Relaxed structures: ZrO2

In ZrO2, a fraction x of the Zr atoms was replaced by Sn. Every composition used one cell of 12 atoms with 4 of these sites, and the atoms and the lattice relaxed.

ZrO2 (P42/nmc), relaxed in HSE06 (our DFT code):
{"group": "P4_2/nmc", "origin": 2, "cell": {"a": 3.588, "c": 5.2}, "sites": [["O", "4d", 0.25, 0.25, 0.4482], ["Zr", "2a", 0.25, 0.75, 0.25]]}

ZrO2 (P42/nmc), relaxed in mBEEF (VASP):
{"group": "P4_2/nmc", "origin": 2, "cell": {"a": 3.6, "c": 5.289}, "sites": [["O", "4d", 0.25, 0.25, 0.438], ["Zr", "2a", 0.25, 0.75, 0.25]]}

Zr3SnO8 (I-42m), unstable to distortion according to a learned potential, relaxed in HSE06 (our DFT code):
{"group": "I-42m", "cell": {"a": 5.078, "c": 10.501}, "sites": [["O", "8i", 0.2188, 0.2188, 0.3442], ["O", "8i", 0.2354, 0.2354, 0.096], ["Sn", "2a", 0, 0, 0], ["Zr", "2b", 0, 0, 0.5], ["Zr", "4d", 0, 0.5, 0.25]]}

Zr3SnO8 (I-42m), unstable to distortion according to a learned potential, relaxed in PBEsol (our DFT code):
{"group": "I-42m", "cell": {"a": 5.078, "c": 10.468}, "sites": [["O", "8i", 0.2201, 0.2201, 0.3457], ["O", "8i", 0.2365, 0.2365, 0.0979], ["Sn", "2a", 0, 0, 0], ["Zr", "2b", 0, 0, 0.5], ["Zr", "4d", 0, 0.5, 0.25]]}

Zr3SnO8 (I-42m), unstable to distortion according to a learned potential, relaxed in mBEEF (VASP):
{"group": "I-42m", "cell": {"a": 5.093, "c": 10.622}, "sites": [["O", "8i", 0.2244, 0.2244, 0.342], ["O", "8i", 0.2393, 0.2393, 0.0935], ["Sn", "2a", 0, 0, 0], ["Zr", "2b", 0, 0, 0.5], ["Zr", "4d", 0, 0.5, 0.25]]}

Zr3SnO8 (I-42m), unstable to distortion according to a learned potential, relaxed in LDA (CP2K):
{"group": "I-42m", "cell": {"a": 5.037, "c": 10.369}, "sites": [["O", "8i", 0.215, 0.215, 0.3459], ["O", "8i", 0.2333, 0.2333, 0.0986], ["Sn", "2a", 0, 0, 0], ["Zr", "2b", 0, 0, 0.5], ["Zr", "4d", 0, 0.5, 0.25]]}

ZrSnO4 (I41/a), unstable to distortion according to a learned potential, relaxed in HSE06 (our DFT code):
{"group": "I4_1/a", "origin": 2, "cell": {"a": 5.073, "c": 10.594}, "sites": [["O", "16f", 0.2059, 0.0188, 0.2837], ["Sn", "4b", 0, 0.25, 0.625], ["Zr", "4a", 0, 0.25, 0.125]]}

ZrSnO4 (I41/a), unstable to distortion according to a learned potential, relaxed in PBEsol (our DFT code):
{"group": "I4_1/a", "origin": 2, "cell": {"a": 5.079, "c": 10.571}, "sites": [["O", "16f", 0.2089, 0.0185, 0.2818], ["Sn", "4b", 0, 0.25, 0.625], ["Zr", "4a", 0, 0.25, 0.125]]}

ZrSnO4 (I41/a), unstable to distortion according to a learned potential, relaxed in mBEEF (VASP):
{"group": "I4_1/a", "origin": 2, "cell": {"a": 5.091, "c": 10.669}, "sites": [["O", "16f", 0.2146, 0.0161, 0.2837], ["Sn", "4b", 0, 0.25, 0.625], ["Zr", "4a", 0, 0.25, 0.125]]}

ZrSnO4 (I41/a), unstable to distortion according to a learned potential, relaxed in LDA (CP2K):
{"group": "I4_1/a", "origin": 2, "cell": {"a": 5.032, "c": 10.498}, "sites": [["O", "16f", 0.2017, 0.0211, 0.2828], ["Sn", "4b", 0, 0.25, 0.625], ["Zr", "4a", 0, 0.25, 0.125]]}

ZrSn3O8 (I-42m), unstable to distortion according to a learned potential, relaxed in HSE06 (our DFT code):
{"group": "I-42m", "cell": {"a": 5.031, "c": 10.781}, "sites": [["O", "8i", 0.2234, 0.2234, 0.3378], ["O", "8i", 0.2404, 0.2404, 0.0893], ["Sn", "2a", 0, 0, 0], ["Sn", "4d", 0, 0.5, 0.25], ["Zr", "2b", 0, 0, 0.5]]}

ZrSn3O8 (I-42m), unstable to distortion according to a learned potential, relaxed in PBEsol (our DFT code):
{"group": "I-42m", "cell": {"a": 5.05, "c": 10.726}, "sites": [["O", "8i", 0.2234, 0.2234, 0.3411], ["O", "8i", 0.2409, 0.2409, 0.0918], ["Sn", "2a", 0, 0, 0], ["Sn", "4d", 0, 0.5, 0.25], ["Zr", "2b", 0, 0, 0.5]]}

ZrSn3O8 (I-42m), unstable to distortion according to a learned potential, relaxed in mBEEF (VASP):
{"group": "I-42m", "cell": {"a": 5.065, "c": 10.766}, "sites": [["O", "8i", 0.2277, 0.2277, 0.3399], ["O", "8i", 0.2422, 0.2422, 0.0906], ["Sn", "2a", 0, 0, 0], ["Sn", "4d", 0, 0.5, 0.25], ["Zr", "2b", 0, 0, 0.5]]}

ZrSn3O8 (I-42m), unstable to distortion according to a learned potential, relaxed in LDA (CP2K):
{"group": "I-42m", "cell": {"a": 4.996, "c": 10.694}, "sites": [["O", "8i", 0.2189, 0.2189, 0.3398], ["O", "8i", 0.2388, 0.2388, 0.0906], ["Sn", "2a", 0, 0, 0], ["Sn", "4d", 0, 0.5, 0.25], ["Zr", "2b", 0, 0, 0.5]]}

SnO2 (P42/nmc), relaxed in HSE06 (our DFT code):
{"group": "P4_2/nmc", "origin": 2, "cell": {"a": 3.535, "c": 5.454}, "sites": [["O", "4d", 0.25, 0.25, 0.4239], ["Sn", "2a", 0.25, 0.75, 0.25]]}

SnO2 (P42/nmc), relaxed in mBEEF (VASP):
{"group": "P4_2/nmc", "origin": 2, "cell": {"a": 3.57, "c": 5.377}, "sites": [["O", "4d", 0.25, 0.25, 0.432], ["Sn", "2a", 0.25, 0.75, 0.25]]}

SnO2 (P42/nmc), relaxed in LDA (CP2K):
{"group": "P4_2/nmc", "origin": 2, "cell": {"a": 3.513, "c": 5.417}, "sites": [["O", "4d", 0.25, 0.25, 0.4277], ["Sn", "2a", 0.25, 0.75, 0.25]]}
